Relaxed structures: ZnAl2O4

Biaxial strain was applied to ZnAl2O4 in the (110) plane. Positive strain is tensile. The atoms and the rest of the lattice relaxed, so that the only stress is the imposed one.

ZnAl2O4 (Fd-3m), relaxed in MS-PBEl (VASP):
{"group": "Fd-3m", "origin": 2, "cell": {"a": 8.147}, "sites": [["Al", "16d", 0, 0, 0.5], ["O", "32e", 0.0144, 0.0144, 0.7356], ["Zn", "8a", 0.125, 0.125, 0.125]]}

ZnAl2O4 (Fd-3m), relaxed in optB88-vdW (SIESTA):
{"group": "Fd-3m", "origin": 2, "cell": {"a": 8.186}, "sites": [["Al", "16c", 0, 0, 0], ["O", "32e", 0.0141, 0.0141, 0.2359], ["Zn", "8b", 0.125, 0.125, 0.625]]}

ZnAl2O4 (Fd-3m), -1% biaxial strain in the (110) plane, relaxed in r2SCAN (our DFT code):
{"group": "Imma", "cell": {"a": 5.656, "b": 5.752, "c": 7.998}, "sites": [["Al", "4a", 0, 0, 0], ["Al", "4d", 0.25, 0.25, 0.75], ["O", "8h", 0, 0.0293, 0.7636], ["O", "8i", 0.2219, 0.25, 0.987], ["Zn", "4e", 0, 0.25, 0.3725]]}

ZnAl2O4 (Fd-3m), -1% biaxial strain in the (110) plane, relaxed in PBEsol (our DFT code):
{"group": "Imma", "cell": {"a": 5.664, "b": 5.761, "c": 8.01}, "sites": [["Al", "4a", 0, 0, 0], ["Al", "4d", 0.25, 0.25, 0.75], ["O", "8h", 0, 0.0288, 0.7634], ["O", "8i", 0.2223, 0.25, 0.9872], ["Zn", "4e", 0, 0.25, 0.3726]]}

ZnAl2O4 (Fd-3m), -1% biaxial strain in the (110) plane, relaxed in r2SCAN+D3(BJ)-ATM (our DFT code):
{"group": "Imma", "cell": {"a": 5.644, "b": 5.741, "c": 7.982}, "sites": [["Al", "4a", 0, 0, 0], ["Al", "4d", 0.25, 0.25, 0.75], ["O", "8h", 0, 0.0292, 0.7636], ["O", "8i", 0.222, 0.25, 0.987], ["Zn", "4e", 0, 0.25, 0.3725]]}

ZnAl2O4 (Fd-3m), -1% biaxial strain in the (110) plane, relaxed in MS-PBEl (VASP):
{"group": "Imma", "cell": {"a": 5.703, "b": 5.796, "c": 8.066}, "sites": [["Al", "4a", 0, 0, 0], ["Al", "4d", 0.25, 0.25, 0.75], ["O", "8h", 0, 0.0296, 0.7638], ["O", "8i", 0.2211, 0.25, 0.9865], ["Zn", "4e", 0, 0.25, 0.3736]]}

ZnAl2O4 (Fd-3m), -1% biaxial strain in the (110) plane, relaxed in optB88-vdW (SIESTA):
{"group": "Imma", "cell": {"a": 5.73, "b": 5.826, "c": 8.103}, "sites": [["Al", "4a", 0, 0, 0], ["Al", "4d", 0.25, 0.25, 0.75], ["O", "8h", 0, 0.0291, 0.7636], ["O", "8i", 0.222, 0.25, 0.9871], ["Zn", "4e", 0, 0.25, 0.3725]]}

ZnAl2O4 (Fd-3m), -2% biaxial strain in the (110) plane, relaxed in r2SCAN (our DFT code):
{"group": "Imma", "cell": {"a": 5.598, "b": 5.793, "c": 7.917}, "sites": [["Al", "4a", 0, 0, 0], ["Al", "4d", 0.25, 0.25, 0.75], ["O", "8h", 0, 0.0303, 0.763], ["O", "8i", 0.222, 0.25, 0.9882], ["Zn", "4e", 0, 0.25, 0.3698]]}

ZnAl2O4 (Fd-3m), -2% biaxial strain in the (110) plane, relaxed in PBEsol (our DFT code):
{"group": "Imma", "cell": {"a": 5.607, "b": 5.803, "c": 7.929}, "sites": [["Al", "4a", 0, 0, 0], ["Al", "4d", 0.25, 0.25, 0.75], ["O", "8h", 0, 0.0298, 0.7627], ["O", "8i", 0.2223, 0.25, 0.9884], ["Zn", "4e", 0, 0.25, 0.3698]]}

ZnAl2O4 (Fd-3m), -2% biaxial strain in the (110) plane, relaxed in r2SCAN+D3(BJ)-ATM (our DFT code):
{"group": "Imma", "cell": {"a": 5.587, "b": 5.783, "c": 7.901}, "sites": [["Al", "4a", 0, 0, 0], ["Al", "4d", 0.25, 0.25, 0.75], ["O", "8h", 0, 0.0303, 0.763], ["O", "8i", 0.2221, 0.25, 0.9883], ["Zn", "4e", 0, 0.25, 0.3696]]}

ZnAl2O4 (Fd-3m), -2% biaxial strain in the (110) plane, relaxed in MS-PBEl (VASP):
{"group": "Imma", "cell": {"a": 5.646, "b": 5.834, "c": 7.984}, "sites": [["Al", "4a", 0, 0, 0], ["Al", "4d", 0.25, 0.25, 0.75], ["O", "8h", 0, 0.0306, 0.7633], ["O", "8i", 0.2213, 0.25, 0.9876], ["Zn", "4e", 0, 0.25, 0.3711]]}

ZnAl2O4 (Fd-3m), -2% biaxial strain in the (110) plane, relaxed in optB88-vdW (SIESTA):
{"group": "Imma", "cell": {"a": 5.672, "b": 5.865, "c": 8.022}, "sites": [["Al", "4a", 0, 0, 0], ["Al", "4d", 0.25, 0.25, 0.75], ["O", "8h", 0, 0.0301, 0.7629], ["O", "8i", 0.222, 0.25, 0.9883], ["Zn", "4e", 0, 0.25, 0.3703]]}

ZnAl2O4 (Fd-3m), -3% biaxial strain in the (110) plane, relaxed in r2SCAN (our DFT code):
{"group": "Imma", "cell": {"a": 5.541, "b": 5.838, "c": 7.837}, "sites": [["Al", "4a", 0, 0, 0], ["Al", "4d", 0.25, 0.25, 0.75], ["O", "8h", 0, 0.0315, 0.7624], ["O", "8i", 0.2221, 0.25, 0.9895], ["Zn", "4e", 0, 0.25, 0.3666]]}

ZnAl2O4 (Fd-3m), -3% biaxial strain in the (110) plane, relaxed in PBEsol (our DFT code):
{"group": "Imma", "cell": {"a": 5.549, "b": 5.848, "c": 7.848}, "sites": [["Al", "4a", 0, 0, 0], ["Al", "4d", 0.25, 0.25, 0.75], ["O", "8h", 0, 0.0309, 0.762], ["O", "8i", 0.2223, 0.25, 0.9897], ["Zn", "4e", 0, 0.25, 0.3667]]}

ZnAl2O4 (Fd-3m), -3% biaxial strain in the (110) plane, relaxed in r2SCAN+D3(BJ)-ATM (our DFT code):
{"group": "Imma", "cell": {"a": 5.53, "b": 5.828, "c": 7.821}, "sites": [["Al", "4a", 0, 0, 0], ["Al", "4d", 0.25, 0.25, 0.75], ["O", "8h", 0, 0.0314, 0.7623], ["O", "8i", 0.2221, 0.25, 0.9896], ["Zn", "4e", 0, 0.25, 0.3665]]}

ZnAl2O4 (Fd-3m), -3% biaxial strain in the (110) plane, relaxed in MS-PBEl (VASP):
{"group": "Imma", "cell": {"a": 5.588, "b": 5.878, "c": 7.903}, "sites": [["Al", "4a", 0, 0, 0], ["Al", "4d", 0.25, 0.25, 0.75], ["O", "8h", 0, 0.0316, 0.7626], ["O", "8i", 0.2213, 0.25, 0.9889], ["Zn", "4e", 0, 0.25, 0.3684]]}

ZnAl2O4 (Fd-3m), -3% biaxial strain in the (110) plane, relaxed in optB88-vdW (SIESTA):
{"group": "Imma", "cell": {"a": 5.614, "b": 5.909, "c": 7.94}, "sites": [["Al", "4a", 0, 0, 0], ["Al", "4d", 0.25, 0.25, 0.75], ["O", "8h", 0, 0.0313, 0.7621], ["O", "8i", 0.222, 0.25, 0.9896], ["Zn", "4e", 0, 0.25, 0.3673]]}

ZnAl2O4 (Fd-3m), -3% biaxial strain in the (110) plane, other dimensions held, relaxed in r2SCAN (our DFT code):
{"group": "Imma", "cell": {"a": 5.541, "b": 5.713, "c": 7.837}, "sites": [["Al", "4a", 0, 0, 0], ["Al", "4d", 0.25, 0.25, 0.75], ["O", "8h", 0, 0.0296, 0.7627], ["O", "8i", 0.2225, 0.25, 0.9883], ["Zn", "4e", 0, 0.25, 0.3699]]}

ZnAl2O4 (Fd-3m), -3% biaxial strain in the (110) plane, other dimensions held, relaxed in PBEsol (our DFT code):
{"group": "Imma", "cell": {"a": 5.549, "b": 5.721, "c": 7.848}, "sites": [["Al", "4a", 0, 0, 0], ["Al", "4d", 0.25, 0.25, 0.75], ["O", "8h", 0, 0.0291, 0.7624], ["O", "8i", 0.2228, 0.25, 0.9886], ["Zn", "4e", 0, 0.25, 0.37]]}

ZnAl2O4 (Fd-3m), -3% biaxial strain in the (110) plane, other dimensions held, relaxed in r2SCAN+D3(BJ)-ATM (our DFT code):
{"group": "Imma", "cell": {"a": 5.53, "b": 5.701, "c": 7.821}, "sites": [["Al", "4a", 0, 0, 0], ["Al", "4d", 0.25, 0.25, 0.75], ["O", "8h", 0, 0.0296, 0.7626], ["O", "8i", 0.2226, 0.25, 0.9884], ["Zn", "4e", 0, 0.25, 0.3699]]}

ZnAl2O4 (Fd-3m), -3% biaxial strain in the (110) plane, other dimensions held, relaxed in MS-PBEl (VASP):
{"group": "Imma", "cell": {"a": 5.588, "b": 5.761, "c": 7.903}, "sites": [["Al", "4a", 0, 0, 0], ["Al", "4d", 0.25, 0.25, 0.75], ["O", "8h", 0, 0.03, 0.763], ["O", "8i", 0.222, 0.25, 0.988], ["Zn", "4e", 0, 0.25, 0.3702]]}

ZnAl2O4 (Fd-3m), -3% biaxial strain in the (110) plane, other dimensions held, relaxed in optB88-vdW (SIESTA):
{"group": "Imma", "cell": {"a": 5.614, "b": 5.788, "c": 7.94}, "sites": [["Al", "4a", 0, 0, 0], ["Al", "4d", 0.25, 0.25, 0.75], ["O", "8h", 0, 0.0295, 0.7626], ["O", "8i", 0.2226, 0.25, 0.9885], ["Zn", "4e", 0, 0.25, 0.3699]]}
